Relaxed structures: In3Ga2Al3N8

One point defect at a time was put into In3Ga2Al3N8: N vacancy (next to 1 Ga and 3 In); Al-on-In antisite (site 1 of 3); Ga-on-In antisite (site 1 of 3). The perfect cell has 48 atoms. Its lattice was held, and the atoms relaxed.

A neutral N vacancy (next to 1 Ga and 3 In) in In3Ga2Al3N8 (P3m1), 48-atom cell, spin-polarized, relaxed in PBE (VASP):
{"group": "P31m", "cell": {"a": 5.736, "c": 21.708}, "sites": [["Al", "1a", 0, 0, 0.5035], ["Al", "2b", "1/3", "2/3", 0.5023], ["Al", "3c", 0, 0.3338, 0.6156], ["Al", "3c", 0, 0.3384, 0.1279], ["Ga", "1a", 0, 0, 0.013], ["Ga", "1a", 0, 0, 0.2308], ["Ga", "2b", "1/3", "2/3", 0.0123], ["Ga", "2b", "1/3", "2/3", 0.2481], ["In", "1a", 0, 0, 0.7423], ["In", "2b", "1/3", "2/3", 0.7427], ["In", "3c", 0, 0.3038, 0.3755], ["In", "3c", 0, 0.3328, 0.883], ["N", "1a", 0, 0, 0.1072], ["N", "1a", 0, 0, 0.5903], ["N", "1a", 0, 0, 0.8423], ["N", "2b", "1/3", "2/3", 0.1049], ["N", "2b", "1/3", "2/3", 0.3375], ["N", "2b", "1/3", "2/3", 0.5895], ["N", "2b", "1/3", "2/3", 0.8428], ["N", "3c", 0, 0.3326, 0.9862], ["N", "3c", 0, 0.3332, 0.4775], ["N", "3c", 0, 0.3339, 0.702], ["N", "3c", 0, 0.3363, 0.2171]]}

A neutral Al-on-In antisite (site 1 of 3) in In3Ga2Al3N8 (P3m1), 48-atom cell, relaxed in PBE (VASP):
{"group": "P31m", "cell": {"a": 5.736, "c": 21.708}, "sites": [["Al", "1a", 0, 0, 0.1309], ["Al", "1a", 0, 0, 0.3741], ["Al", "1a", 0, 0, 0.614], ["Al", "2b", "1/3", "2/3", 0.1326], ["Al", "2b", "1/3", "2/3", 0.6121], ["Al", "3c", 0, 0.6702, 0.4988], ["Ga", "3c", 0, 0.6659, 0.0145], ["Ga", "3c", 0, 0.6724, 0.2498], ["In", "1a", 0, 0, 0.883], ["In", "2b", "1/3", "2/3", 0.375], ["In", "2b", "1/3", "2/3", 0.883], ["In", "3c", 0, 0.6656, 0.741], ["N", "1a", 0, 0, 0.2181], ["N", "1a", 0, 0, 0.466], ["N", "1a", 0, 0, 0.7009], ["N", "1a", 0, 0, 0.9856], ["N", "2b", "1/3", "2/3", 0.2212], ["N", "2b", "1/3", "2/3", 0.476], ["N", "2b", "1/3", "2/3", 0.6996], ["N", "2b", "1/3", "2/3", 0.9853], ["N", "3c", 0, 0.6656, 0.1063], ["N", "3c", 0, 0.6665, 0.8416], ["N", "3c", 0, 0.6703, 0.5866], ["N", "3c", 0, 0.6974, 0.3406]]}

A neutral Ga-on-In antisite (site 1 of 3) in In3Ga2Al3N8 (P3m1), 48-atom cell, relaxed in PBE (VASP):
{"group": "P31m", "cell": {"a": 5.736, "c": 21.708}, "sites": [["Al", "1a", 0, 0, 0.1304], ["Al", "1a", 0, 0, 0.6145], ["Al", "2b", "1/3", "2/3", 0.1317], ["Al", "2b", "1/3", "2/3", 0.613], ["Al", "3c", 0, 0.6692, 0.4998], ["Ga", "1a", 0, 0, 0.3743], ["Ga", "3c", 0, 0.6661, 0.0141], ["Ga", "3c", 0, 0.6713, 0.2487], ["In", "1a", 0, 0, 0.883], ["In", "2b", "1/3", "2/3", 0.3753], ["In", "2b", "1/3", "2/3", 0.883], ["In", "3c", 0, 0.6658, 0.7414], ["N", "1a", 0, 0, 0.2177], ["N", "1a", 0, 0, 0.4692], ["N", "1a", 0, 0, 0.7013], ["N", "1a", 0, 0, 0.9853], ["N", "2b", "1/3", "2/3", 0.22], ["N", "2b", "1/3", "2/3", 0.4764], ["N", "2b", "1/3", "2/3", 0.7002], ["N", "2b", "1/3", "2/3", 0.9851], ["N", "3c", 0, 0.6659, 0.1057], ["N", "3c", 0, 0.6666, 0.8418], ["N", "3c", 0, 0.6695, 0.5875], ["N", "3c", 0, 0.6893, 0.3393]]}
